Relaxed structures from a DFT study of Mo on B's site in BN (F-43m)

They can include metastable forms, forms that only their symmetry keeps from distorting, and reference structures, such as a clean host or a free molecule. Many lattices were held, and may come from another functional.

A supercell with the defect (31 B, 1 Mo and 32 N atoms, charge +1, net moment 2 μB), relaxed in r2SCAN:
64
Lattice="0 7.2267 0 -7.2267 0 0 0 0 7.2267" pbc="T T T"
B -3.614 0 0
Mo 0 0 0
B -5.364 1.863 0.018
B -3.614 3.613 0
B 0 3.613 0
B -1.863 5.364 0.018
N -2.711 0.902 0.902
N -4.489 2.738 0.908
N -0.902 2.711 0.902
N -6.325 4.516 0.902
N -2.738 4.489 0.908
N -4.516 6.325 0.902
N -6.154 1.073 1.074
N -1.073 6.153 1.074
B -3.605 1.815 1.816
B -5.412 3.622 1.816
B -1.815 3.604 1.816
B -3.622 5.411 1.816
B -5.364 0.018 1.863
B -7.209 1.863 1.863
B -0.018 5.364 1.863
B -1.863 7.209 1.863
N -4.489 0.908 2.739
N -0.902 0.902 2.711
N -6.319 2.738 2.739
N -2.71 2.71 2.711
N -4.517 4.516 2.711
N -0.908 4.489 2.739
N -6.325 6.325 2.711
N -2.738 6.319 2.739
B -3.614 0 3.614
B 0 0 3.614
B -5.412 1.815 3.623
B -1.815 1.815 3.605
B -3.614 3.613 3.614
B 0 3.613 3.614
B -5.412 5.411 3.605
B -1.815 5.411 3.623
N -6.325 0.902 4.516
N -2.738 0.908 4.489
N -4.517 2.71 4.517
N -0.908 2.738 4.489
N -6.319 4.489 4.489
N -2.71 4.516 4.517
N -4.489 6.319 4.489
N -0.902 6.325 4.516
B -1.863 0.018 5.365
B -3.622 1.815 5.412
B -0.018 1.863 5.365
B -5.412 3.604 5.412
B -1.815 3.622 5.412
B -7.209 5.364 5.365
B -3.605 5.411 5.412
B -5.364 7.209 5.364
N -1.073 1.073 6.154
N -6.154 6.153 6.154
N -4.516 0.902 6.325
N -6.325 2.711 6.325
N -2.738 2.738 6.319
N -4.489 4.489 6.319
N -0.902 4.516 6.325
N -2.711 6.325 6.325
B -1.863 1.863 7.21
B -5.364 5.364 7.21

A supercell with the defect (107 B, 1 Mo and 108 N atoms, charge +1, net moment 2 μB), relaxed in r2SCAN:
216
Lattice="0 10.84 0 -10.84 0 0 0 0 10.84" pbc="T T T"
B -7.216 0 0
B -3.624 0 0
B -5.42 1.811 0
B -8.969 1.871 0.018
B -7.206 3.634 0.001
B 0 3.624 0
B -9.029 5.42 0
B -5.42 5.42 0
B -1.811 5.42 0
B -3.634 7.206 0.001
B 0 7.216 0
B -5.42 9.029 0
B -1.871 8.969 0.018
N -6.321 0.906 0.906
N -2.716 0.902 0.902
N -4.52 2.714 0.905
N -0.902 2.715 0.902
N -8.089 2.751 0.91
N -9.934 4.519 0.906
N -6.315 4.525 0.905
N -2.714 4.52 0.905
N -8.126 6.32 0.905
N -4.525 6.315 0.905
N -0.906 6.32 0.906
N -9.938 8.125 0.902
N -6.32 8.126 0.905
N -2.75 8.09 0.91
N -8.125 9.938 0.902
N -4.52 9.934 0.906
N -9.763 1.077 1.079
N -1.076 9.764 1.076
B -5.42 0 1.811
B -7.203 1.819 1.819
B -3.622 1.813 1.813
B -9.021 3.637 1.819
B -5.417 3.619 1.811
B -1.813 3.622 1.813
B -7.221 5.423 1.811
B -3.619 5.418 1.811
B 0 5.42 1.811
B -9.027 7.218 1.813
B -5.422 7.221 1.811
B -1.819 7.203 1.819
B -7.218 9.027 1.813
B -3.637 9.021 1.819
B -8.969 0.018 1.871
B -10.822 1.871 1.871
B -0.018 8.969 1.871
B -1.871 10.822 1.871
N -4.52 0.905 2.714
N -0.902 0.902 2.716
N -6.315 2.717 2.717
N -2.712 2.711 2.712
N -8.123 4.525 2.717
N -4.517 4.517 2.713
N -0.905 4.52 2.714
N -9.935 6.32 2.714
N -6.323 6.323 2.713
N -2.717 6.315 2.717
N -8.129 8.128 2.712
N -4.525 8.123 2.717
N -9.938 9.938 2.716
N -6.32 9.935 2.714
N -8.089 0.91 2.751
N -9.93 2.751 2.751
N -0.91 8.09 2.75
N -2.75 9.93 2.75
B -7.206 0.001 3.634
B 0 0 3.624
B -9.021 1.819 3.637
B -5.417 1.811 3.619
B -1.813 1.813 3.622
B -10.839 3.634 3.634
B -7.221 3.619 3.619
B -3.616 3.616 3.616
B -9.029 5.423 3.619
B -5.42 5.42 3.616
B -1.811 5.418 3.619
B -7.224 7.224 3.616
B -3.619 7.221 3.619
B -0.001 7.206 3.634
B -9.027 9.027 3.622
B -5.422 9.029 3.619
B -1.819 9.021 3.637
B -3.634 10.839 3.634
N -9.934 0.906 4.52
N -6.315 0.905 4.525
N -2.715 0.905 4.52
N -8.123 2.717 4.525
N -4.517 2.713 4.517
N -0.905 2.714 4.52
N -9.935 4.525 4.525
N -6.322 4.518 4.519
N -2.713 4.517 4.517
N -8.127 6.323 4.517
N -4.519 6.322 4.519
N -0.905 6.315 4.525
N -9.935 8.126 4.52
N -6.323 8.127 4.517
N -2.717 8.123 4.525
N -8.126 9.935 4.52
N -4.525 9.935 4.525
N -0.906 9.934 4.52
B -9.029 0 5.42
B -5.42 0 5.42
B -1.811 0 5.42
B -7.221 1.811 5.422
B -3.619 1.811 5.417
B 0 1.811 5.42
B -9.029 3.619 5.422
B -5.42 3.616 5.42
B -1.811 3.619 5.417
B -7.224 5.42 5.42
B -3.616 5.42 5.42
B 0 5.42 5.42
B -9.029 7.221 5.417
B -5.42 7.224 5.42
B -1.811 7.221 5.422
B -7.221 9.029 5.417
B -3.619 9.029 5.422
B 0 9.029 5.42
N -8.126 0.905 6.32
N -4.525 0.905 6.315
N -0.906 0.906 6.321
N -9.935 2.714 6.32
N -6.323 2.713 6.323
N -2.717 2.717 6.315
N -8.127 4.517 6.323
N -4.519 4.518 6.322
N -0.905 4.525 6.315
N -9.935 6.315 6.315
N -6.322 6.321 6.322
N -2.713 6.323 6.323
N -8.123 8.123 6.315
N -4.517 8.127 6.323
N -0.905 8.126 6.32
N -9.934 9.934 6.321
N -6.315 9.935 6.315
N -2.714 9.935 6.32
B -3.634 0.001 7.206
B 0 0 7.216
B -9.027 1.813 7.218
B -5.422 1.811 7.221
B -1.819 1.819 7.203
B -7.224 3.616 7.224
B -3.619 3.619 7.221
B -0.001 3.634 7.206
B -9.029 5.418 7.221
B -5.42 5.42 7.224
B -1.811 5.423 7.221
B -10.839 7.206 7.206
B -7.221 7.221 7.221
B -3.616 7.224 7.224
B -9.021 9.021 7.203
B -5.417 9.029 7.221
B -1.813 9.027 7.218
B -7.206 10.839 7.206
N -9.938 0.902 8.125
N -6.32 0.905 8.126
N -2.751 0.91 8.089
N -8.129 2.711 8.129
N -4.525 2.717 8.123
N -0.91 2.751 8.089
N -9.935 4.52 8.126
N -6.323 4.517 8.127
N -2.717 4.525 8.123
N -8.123 6.315 8.123
N -4.517 6.323 8.127
N -0.905 6.32 8.126
N -9.93 8.089 8.089
N -6.315 8.123 8.123
N -2.712 8.128 8.129
N -8.089 9.93 8.089
N -4.52 9.935 8.126
N -0.902 9.938 8.125
B -5.42 0 9.029
B -1.871 0.018 8.969
B -7.218 1.813 9.027
B -3.637 1.819 9.021
B -0.018 1.871 8.969
B -9.027 3.622 9.027
B -5.422 3.619 9.029
B -1.819 3.637 9.021
B -7.221 5.418 9.029
B -3.619 5.423 9.029
B 0 5.42 9.029
B -9.021 7.203 9.021
B -5.417 7.221 9.029
B -1.813 7.218 9.027
B -10.822 8.969 8.969
B -7.203 9.021 9.021
B -3.622 9.027 9.027
B -8.969 10.822 8.969
N -1.079 1.077 9.763
N -9.763 9.761 9.763
N -8.125 0.902 9.938
N -4.52 0.906 9.934
N -9.938 2.715 9.938
N -6.32 2.714 9.935
N -2.751 2.751 9.93
N -8.126 4.52 9.935
N -4.525 4.525 9.935
N -0.906 4.519 9.934
N -9.934 6.32 9.934
N -6.315 6.315 9.935
N -2.714 6.32 9.935
N -8.089 8.089 9.93
N -4.52 8.126 9.935
N -0.902 8.125 9.938
N -6.321 9.934 9.934
N -2.716 9.938 9.938
Mo -10.838 0.002 10.838
B -1.871 1.871 10.822
B -3.634 3.634 10.839
B -7.206 7.206 10.839
B -8.969 8.969 10.822

A supercell with the defect (31 B, 1 Mo and 32 N atoms, charge +1, net moment 2 μB), relaxed in HSE06 with r2SCAN's correction to the forces for the k-mesh:
64
Lattice="0 7.1949 0 -7.1949 0 0 0 0 7.1949" pbc="T T T"
B -5.339 1.856 0.016
B -1.854 5.341 0.016
N -2.7 0.897 0.899
N -4.47 2.725 0.905
N -0.899 2.698 0.899
N -6.298 4.495 0.899
N -2.727 4.468 0.905
N -4.497 6.296 0.899
N -6.128 1.067 1.068
N -1.069 6.126 1.069
B -3.588 1.808 1.806
B -5.387 3.607 1.806
B -1.806 3.59 1.806
B -3.605 5.389 1.806
B -5.339 0.018 1.854
B -7.177 1.856 1.854
B -0.016 5.341 1.854
B -1.854 7.179 1.854
N -4.47 0.903 2.727
N -0.899 0.897 2.7
N -6.292 2.725 2.727
N -2.699 2.697 2.699
N -4.497 4.496 2.699
N -0.905 4.468 2.727
N -6.298 6.296 2.7
N -2.727 6.29 2.727
B -7.194 0.001 3.596
B -3.597 0.001 3.597
B -5.387 1.808 3.605
B -1.806 1.808 3.588
B -7.194 3.598 3.597
B -3.596 3.598 3.596
B -5.387 5.389 3.588
B -1.806 5.389 3.605
N -6.298 0.897 4.497
N -2.727 0.903 4.47
N -4.497 2.697 4.497
N -0.905 2.725 4.47
N -6.292 4.468 4.47
N -2.699 4.496 4.497
N -4.47 6.29 4.47
N -0.899 6.296 4.497
B -1.854 0.018 5.339
B -0.015 1.856 5.339
B -7.177 5.341 5.339
B -5.339 7.179 5.339
B -3.605 1.808 5.387
B -5.387 3.59 5.387
B -1.806 3.607 5.387
B -3.588 5.389 5.387
N -1.068 1.067 6.128
N -6.128 6.127 6.128
N -4.497 0.897 6.298
N -6.298 2.698 6.298
N -2.727 2.725 6.292
N -4.47 4.468 6.292
N -0.899 4.495 6.298
N -2.7 6.296 6.298
B -3.596 0.001 7.194
Mo 0.001 0.001 7.194
B -1.854 1.856 7.177
B -7.194 3.598 7.194
B -3.597 3.598 7.194
B -5.339 5.341 7.177

A supercell with the defect (31 B, 1 Mo and 32 N atoms, charge +1, net moment 2 μB), relaxed in PBEsol with r2SCAN's correction to the forces for the k-mesh:
64
Lattice="0 7.2134 0 -7.2134 0 0 0 0 7.2134" pbc="T T T"
Mo 0 0 -0.001
B -5.354 1.859 0.013
B -1.857 5.356 0.013
N -2.707 0.899 0.901
N -4.482 2.732 0.908
N -0.901 2.705 0.901
N -6.314 4.506 0.901
N -2.734 4.48 0.908
N -4.508 6.312 0.901
N -6.144 1.07 1.072
N -1.072 6.141 1.072
B -3.598 1.813 1.811
B -5.401 3.615 1.811
B -1.811 3.6 1.811
B -3.614 5.403 1.811
B -5.354 0.015 1.857
B -7.198 1.859 1.857
B -0.013 5.356 1.857
B -1.857 7.2 1.857
N -4.482 0.905 2.734
N -0.901 0.899 2.707
N -6.308 2.732 2.734
N -2.706 2.704 2.706
N -4.509 4.507 2.706
N -0.908 4.48 2.734
N -6.314 6.312 2.707
N -2.734 6.306 2.734
B -7.212 0.001 3.606
B -3.606 0.001 3.606
B -5.401 1.813 3.613
B -1.811 1.813 3.598
B -7.212 3.608 3.606
B -3.606 3.608 3.606
B -5.401 5.403 3.598
B -1.811 5.403 3.614
N -6.314 0.899 4.508
N -2.734 0.905 4.482
N -4.509 2.704 4.509
N -0.908 2.732 4.482
N -6.308 4.48 4.482
N -2.706 4.507 4.509
N -4.482 6.306 4.482
N -0.901 6.312 4.508
B -1.857 0.015 5.354
B -3.613 1.813 5.401
B -0.013 1.859 5.354
B -5.401 3.6 5.401
B -1.811 3.615 5.401
B -7.198 5.357 5.354
B -3.598 5.403 5.401
B -5.354 7.2 5.354
N -1.072 1.07 6.144
N -6.143 6.142 6.143
N -4.508 0.899 6.314
N -6.314 2.705 6.314
N -2.734 2.732 6.308
N -4.482 4.48 6.308
N -0.901 4.506 6.314
N -2.707 6.312 6.314
B -3.606 0.001 7.212
B -1.857 1.859 7.198
B -7.212 3.608 7.212
B -3.606 3.608 7.212
B -5.354 5.357 7.198
